Relaxed structures: Si4CGe3

One point defect at a time was put into Si4CGe3: Si vacancy (next to 1 C); C-on-Si antisite (next to 2 C); Ge vacancy (site 2 of 2). The perfect cell has 32 atoms. Its lattice was held, and the atoms relaxed.

Si4CGe3 (Amm2), relaxed in PBEsol (GPAW):
{"group": "Amm2", "cell": {"a": 3.711, "b": 7.472, "c": 10.535}, "sites": [["C", "2a", 0, 0, 0.3728], ["Ge", "2a", 0, 0, 0.8702], ["Ge", "4e", 0.5, 0.2477, 0.6262], ["Si", "2b", 0.5, 0, 0.001], ["Si", "2b", 0.5, 0, 0.4746], ["Si", "4d", 0, 0.2176, 0.2645]]}

A neutral Si vacancy (next to 1 C) in Si4CGe3 (Amm2), 32-atom cell, relaxed in PBEsol (GPAW):
31
Lattice="0 -7.4717 0 7.4213 -3.7358 5.2673 -7.4213 3.7358 5.2673" pbc="T T T"
Ge -1.857 -1.782 1.323
Ge 1.857 -1.782 1.323
Ge -1.715 -5.312 1.557
Ge 1.715 -5.312 1.557
Si 3.743 -9.068 2.762
Si 3.733 -5.846 2.82
Si 0 -1.687 2.82
Si -3.743 -1.597 2.762
Si -3.733 1.625 2.82
Ge 0 -4.091 3.302
C 3.722 -7.474 3.919
C -3.722 -0.003 3.919
Ge -3.819 -3.694 3.97
Ge 3.819 -3.694 3.97
C 0 -0.439 4.216
Si 1.739 -7.583 5.031
Si 5.531 -7.396 5.001
Si -1.722 -3.845 5.038
Si 1.722 -3.845 5.038
Si -1.739 -0.111 5.031
Si -5.531 0.076 5.001
Si -5.664 -3.503 5.457
Si 5.664 -3.503 5.457
Ge -1.82 -5.636 6.535
Ge 1.82 -5.636 6.535
Ge -1.853 -2.01 6.521
Ge 1.853 -2.01 6.521
Si 0 -5.311 8.047
Si 0 -2.104 8.053
Ge 0 -7.424 9.186
C 0 -3.7 9.204

A neutral C-on-Si antisite (next to 2 C) in Si4CGe3 (Amm2), 32-atom cell, relaxed in PBEsol (GPAW):
{"group": "Imm2", "cell": {"a": 7.472, "b": 14.843, "c": 10.535}, "sites": [["C", "2b", 0, 0.5, 0.4762], ["C", "4d", 0, 0.1181, 0.6267], ["C", "4d", 0, 0.3396, 0.6487], ["Ge", "4c", 0.2237, 0.5, 0.3799], ["Ge", "4c", 0.2497, 0.5, 0.8659], ["Ge", "4d", 0, 0.1268, 0.1283], ["Ge", "4d", 0, 0.3763, 0.1285], ["Ge", "8e", 0.2393, 0.2522, 0.378], ["Si", "2a", 0, 0, 0.5215], ["Si", "2a", 0, 0, 0.997], ["Si", "2b", 0, 0.5, 0.9949], ["Si", "4d", 0, 0.2409, 0.5352], ["Si", "4d", 0, 0.2516, 0.9952], ["Si", "8e", 0.213, 0.3689, 0.7346], ["Si", "8e", 0.2176, 0.1223, 0.7359]]}

A neutral Ge vacancy (site 2 of 2) in Si4CGe3 (Amm2), 32-atom cell, relaxed in PBEsol (GPAW):
31
Lattice="0 -7.4717 0 7.4213 -3.7358 5.2673 -7.4213 3.7358 5.2673" pbc="T T T"
Ge -1.861 -5.59 1.39
Ge -1.861 -1.882 1.39
Si 3.687 -9.042 2.708
Si 0.107 -5.9 2.719
Si 3.687 -5.902 2.708
Si 0.107 -1.573 2.719
Si -3.694 -1.681 2.937
Si -3.694 1.68 2.937
Ge 0.123 -3.736 3.831
Ge 3.694 -3.736 3.832
C 0.073 -7.472 3.928
C 3.725 -7.472 3.92
C -3.677 0 3.979
Ge -3.915 -3.736 4.33
Si 1.905 -7.472 5.024
Si 5.612 -7.472 5.045
Si -5.518 0 5.035
Si -1.799 0 5.048
Si -1.739 -3.736 5.325
Si 5.616 -3.736 5.263
Si 1.906 -3.736 5.362
Ge -5.535 -2.191 6.28
Ge -5.535 2.19 6.28
Ge -1.738 -5.637 6.689
Ge 1.898 -5.649 6.676
Ge -1.738 -1.836 6.689
Ge 1.898 -1.824 6.676
Si 0.099 -5.455 8.251
Si 0.099 -2.018 8.251
C 0.073 -3.736 9.254
Si 0.358 -7.472 9.638
